Relaxed structures: Pb5SSe3Te

Films of Pb5SSe3Te with (010) faces were cut to different thicknesses. Each has the bulk's composition, and bare surfaces. Indices refer to the conventional cell of the ordered crystal (Cm). The in-plane lattice was held at the bulk's, and all atoms relaxed.

Pb5SSe3Te (Cm), relaxed in PBEsol:
{"group": "Cm", "cell": {"a": 14.357, "b": 4.332, "c": 10.628, "beta": 119.47}, "sites": [["Pb", "2a", 0.0106, 0, 0.9904], ["Pb", "2a", 0.1041, 0.5, 0.4108], ["Pb", "2a", 0.1922, 0, 0.7944], ["Pb", "2a", 0.2917, 0.5, 0.2008], ["Pb", "2a", 0.4019, 0, 0.6054], ["S", "2a", 0.1027, 0.5, 0.8936], ["Se", "2a", 0.1987, 0, 0.3068], ["Se", "2a", 0.3029, 0.5, 0.7072], ["Se", "2a", 0.4926, 0.5, 0.4932], ["Te", "2a", 0.4025, 0, 0.0974]]}

The (010) surface of Pb5SSe3Te (Cm), 4.3 Å film, relaxed in HSE06:
20
Lattice="13.161 -0.0249 0 -2.9703 10.3641 0 0 0 15.1663" pbc="T T F"
Te 0.767 2.003 6.338
Pb 3.754 1.014 6.413
Pb -1.002 7.333 6.529
Pb 10.786 3.094 6.612
Pb 5.054 5.206 6.647
Se 2.25 6.233 6.678
Pb 6.516 9.329 6.795
Se 8.06 4.164 6.93
Se 3.743 10.325 6.852
S 9.54 8.177 7.054
S 4.445 3.007 8.113
Se -0.005 9.359 8.236
Se -1.352 5.155 8.315
Pb 1.42 4.16 8.372
Pb 13.12 0.011 8.52
Se 10.316 1.038 8.489
Pb 7.064 2.139 8.637
Pb 2.72 8.289 8.555
Pb 8.85 6.184 8.754
Te 5.862 7.173 8.828

The (010) surface of Pb5SSe3Te (Cm), 4.3 Å film, relaxed in PBEsol:
20
Lattice="12.9967 0.0001 0 -2.9137 10.2202 0 0 0 15.1663" pbc="T T F"
Te 0.701 1.988 6.278
Pb 3.73 0.995 6.48
Se 2.137 6.199 6.627
Pb -0.843 7.18 6.601
Pb 10.703 3.085 6.651
Pb 5.042 5.131 6.69
Se 3.679 10.197 6.747
Se 7.897 4.154 6.827
Pb 6.543 9.171 6.833
S 9.368 8.112 6.991
S 4.327 3.002 8.175
Pb 1.502 4.061 8.333
Se -0.058 9.264 8.34
Se -1.362 5.086 8.419
Pb 0.001 0.021 8.476
Se 10.093 1.089 8.539
Pb 2.748 8.195 8.516
Pb 7.112 2.07 8.565
Pb 8.772 6.105 8.686
Te 5.742 7.099 8.888

The (010) surface of Pb5SSe3Te (Cm), 4.3 Å film, relaxed in r2SCAN:
20
Lattice="13.1671 -0.0176 0 -2.9658 10.3658 0 0 0 15.1663" pbc="T T F"
Te 0.769 2.001 6.338
Pb 3.766 1.015 6.39
Pb -0.999 7.337 6.504
Pb 10.785 3.1 6.587
Pb 5.059 5.214 6.633
Se 2.253 6.241 6.687
Pb 6.529 9.332 6.785
Se 8.066 4.171 6.949
Se 3.75 10.33 6.875
S 9.545 8.184 7.063
S 4.444 3.01 8.104
Se -0.001 9.363 8.217
Se -1.35 5.156 8.292
Pb 1.428 4.158 8.381
Pb 13.125 0.022 8.533
Se 10.32 1.049 8.479
Pb 2.719 8.292 8.579
Pb 7.068 2.145 8.662
Pb 8.867 6.189 8.777
Te 5.87 7.175 8.828

The (010) surface of Pb5SSe3Te (Cm), 6.5 Å film, relaxed in HSE06:
30
Lattice="13.161 -0.0249 0 -2.9703 10.3641 0 0 0 17.3326" pbc="T T F"
Te 0.921 1.942 6.305
Pb 10.69 3.212 6.624
Se 8.206 4.069 6.574
Pb 4.754 5.093 6.596
Se 2.339 6.134 6.608
Pb -1.068 7.384 6.604
Pb 6.333 9.525 6.554
Se 3.838 10.292 6.567
Pb 3.59 1.111 6.689
S 9.728 8.154 6.732
Se 10.249 1.072 8.666
Pb 7.266 2.117 8.666
S 4.354 3.097 8.666
Pb 1.453 4.136 8.666
Se -1.396 5.183 8.666
Pb 8.863 6.19 8.666
Te 5.9 7.198 8.666
Pb 2.896 8.261 8.666
Se -0.013 9.304 8.666
Pb 10.173 10.245 8.666
Pb 3.59 1.111 10.643
S 9.728 8.154 10.601
Pb 10.69 3.212 10.709
Pb 4.754 5.093 10.737
Se 2.339 6.134 10.724
Pb -1.068 7.384 10.729
Se 8.206 4.069 10.759
Pb 6.333 9.525 10.779
Se 3.838 10.292 10.765
Te 0.921 1.942 11.028

The (010) surface of Pb5SSe3Te (Cm), 6.5 Å film, relaxed in PBEsol:
30
Lattice="12.9967 0.0001 0 -2.9137 10.2202 0 0 0 17.3326" pbc="T T F"
Te 0.887 1.928 6.342
Pb 10.584 3.184 6.63
Se 8.078 4.049 6.595
Pb 4.736 5.014 6.609
Se 2.301 6.067 6.621
Pb -1.015 7.264 6.621
Pb 6.314 9.404 6.576
Se 3.794 10.173 6.589
Pb 3.581 1.089 6.706
S 9.595 8.074 6.742
Se 10.124 1.085 8.666
Pb 7.16 2.105 8.666
S 4.311 3.055 8.666
Pb 1.443 4.084 8.666
Se -1.368 5.101 8.666
Pb 8.756 6.126 8.666
Te 5.832 7.115 8.666
Pb 2.86 8.162 8.666
Se -0.002 9.175 8.666
Pb 10.049 10.136 8.666
Pb 3.581 1.089 10.626
S 9.595 8.074 10.591
Pb 10.584 3.184 10.702
Se 8.078 4.049 10.738
Pb 4.736 5.014 10.724
Se 2.301 6.067 10.712
Pb -1.015 7.264 10.711
Se 3.794 10.173 10.744
Pb 6.314 9.404 10.757
Te 0.887 1.928 10.991

The (010) surface of Pb5SSe3Te (Cm), 6.5 Å film, relaxed in r2SCAN:
30
Lattice="13.1671 -0.0176 0 -2.9658 10.3658 0 0 0 17.3326" pbc="T T F"
Te 0.922 1.94 6.297
Pb 6.363 9.533 6.55
Pb 10.699 3.222 6.613
Se 8.204 4.078 6.573
Pb 4.759 5.09 6.586
Se 2.335 6.141 6.61
Pb -1.062 7.383 6.595
Se 3.855 10.298 6.565
Pb 3.603 1.106 6.686
S 9.726 8.164 6.73
Se 10.261 1.085 8.666
Pb 7.256 2.124 8.666
S 4.363 3.1 8.666
Pb 1.446 4.14 8.666
Se -1.392 5.186 8.666
Pb 8.862 6.198 8.666
Te 5.905 7.202 8.666
Pb 2.896 8.271 8.666
Se -0.009 9.297 8.666
Pb 10.173 10.259 8.666
Pb 3.603 1.106 10.647
S 9.726 8.164 10.603
Pb 10.699 3.222 10.719
Pb 4.759 5.09 10.747
Se 2.335 6.141 10.722
Pb -1.062 7.383 10.738
Se 8.204 4.078 10.76
Pb 6.363 9.533 10.783
Se 3.855 10.298 10.768
Te 0.922 1.94 11.036

The (010) surface of Pb5SSe3Te (Cm), 8.7 Å film, relaxed in HSE06:
40
Lattice="13.161 -0.0249 0 -2.9703 10.3641 0 0 0 19.4989" pbc="T T F"
Te 0.756 1.986 6.217
Pb 3.697 1.058 6.481
Pb 4.955 5.101 6.475
Se 2.289 6.238 6.485
Pb -1.026 7.329 6.456
Pb 6.448 9.472 6.539
Se 6.716 -0.003 6.59
Pb 10.775 3.125 6.554
Se 8.071 4.156 6.682
S 9.562 8.122 6.761
S 4.417 3.048 8.207
Pb 1.479 4.17 8.275
Se -1.348 5.154 8.3
Se -0.033 9.318 8.277
Se 10.263 1.04 8.443
Pb 2.804 8.282 8.383
Pb 10.148 10.287 8.354
Pb 7.201 2.121 8.477
Pb 8.85 6.176 8.546
Te 5.884 7.212 8.483
Pb 3.755 1.007 10.953
Te 0.788 2.042 11.016
Pb -0.865 7.316 11.022
Pb 10.869 3.087 11.116
Pb 5.053 5.117 11.145
Se 2.198 6.235 11.056
Se 8.033 4.123 11.222
Pb 6.575 9.339 11.223
Se 3.747 10.323 11.199
S 9.512 8.218 11.291
S 4.466 2.953 12.738
Se 0.005 9.351 12.817
Se -1.35 5.192 12.909
Pb 2.709 8.32 12.945
Se 10.354 1.043 13.014
Pb 7.04 2.134 13.043
Pb 1.353 4.303 12.96
Pb 8.792 6.228 13.018
Pb 10.05 10.27 13.024
Te 5.852 7.156 13.282

The (010) surface of Pb5SSe3Te (Cm), 8.7 Å film, relaxed in PBEsol:
40
Lattice="12.9967 0.0001 0 -2.9137 10.2202 0 0 0 19.4989" pbc="T T F"
Te 0.719 1.96 6.268
Se 2.218 6.194 6.497
Se 6.62 0.026 6.582
Pb 4.945 5.002 6.597
Pb -0.914 7.193 6.573
Pb 6.459 9.341 6.621
Pb 3.676 1.065 6.651
Pb 10.686 3.085 6.679
Se 7.932 4.126 6.67
S 9.418 8.04 6.746
Pb 1.498 4.129 8.324
S 4.341 3.044 8.42
Pb 2.794 8.203 8.407
Se -0.054 9.197 8.431
Pb 10.025 10.122 8.41
Pb 7.152 2.092 8.517
Se -1.337 5.083 8.46
Se 10.104 1.045 8.586
Pb 8.754 6.115 8.555
Te 5.795 7.142 8.58
Pb 3.712 1.005 10.944
Te 0.754 2.032 10.918
Se 2.148 6.155 10.913
Pb -0.803 7.202 10.982
Se 3.705 10.193 11.038
Pb 10.75 3.093 11.092
Se 7.901 4.087 11.068
Pb 4.984 5.012 11.089
S 9.382 8.155 11.079
Pb 6.54 9.239 11.175
S 4.377 2.93 12.753
Pb 8.717 6.175 12.848
Pb 2.731 8.196 12.82
Se -0.024 9.236 12.829
Pb 7.041 2.083 12.926
Pb 1.418 4.231 12.878
Se -1.336 5.136 12.917
Pb 9.986 10.112 12.901
Se 10.173 1.084 13.002
Te 5.761 7.07 13.231

The (010) surface of Pb5SSe3Te (Cm), 8.7 Å film, relaxed in r2SCAN:
40
Lattice="13.1671 -0.0176 0 -2.9658 10.3658 0 0 0 19.4989" pbc="T T F"
Te 0.755 1.977 6.231
Pb -1.023 7.327 6.443
Pb 3.705 1.067 6.479
Pb 4.959 5.098 6.47
Se 2.292 6.25 6.5
Pb 6.465 9.488 6.531
Se 6.722 0.011 6.608
Pb 10.775 3.125 6.551
Se 8.075 4.161 6.711
S 9.564 8.125 6.775
S 4.419 3.056 8.232
Pb 1.484 4.174 8.291
Se -1.345 5.152 8.295
Se -0.026 9.317 8.268
Pb 2.811 8.295 8.406
Pb 10.153 10.285 8.382
Se 10.269 1.043 8.458
Pb 7.202 2.127 8.511
Te 5.895 7.22 8.474
Pb 8.863 6.185 8.58
Pb 3.762 1.01 10.919
Te 0.794 2.045 11.025
Se 2.203 6.235 11.041
Pb -0.864 7.319 10.988
Pb 10.877 3.103 11.093
Pb 5.052 5.11 11.117
Se 8.041 4.126 11.23
Pb 6.585 9.348 11.208
Se 3.755 10.326 11.204
S 9.519 8.231 11.267
S 4.463 2.951 12.724
Se 0.008 9.353 12.788
Se -1.345 5.203 12.891
Pb 2.709 8.316 12.948
Se 10.358 1.058 12.999
Pb 1.364 4.314 12.968
Pb 8.806 6.241 13.019
Pb 10.06 10.273 13.029
Pb 7.043 2.136 13.056
Te 5.855 7.152 13.268
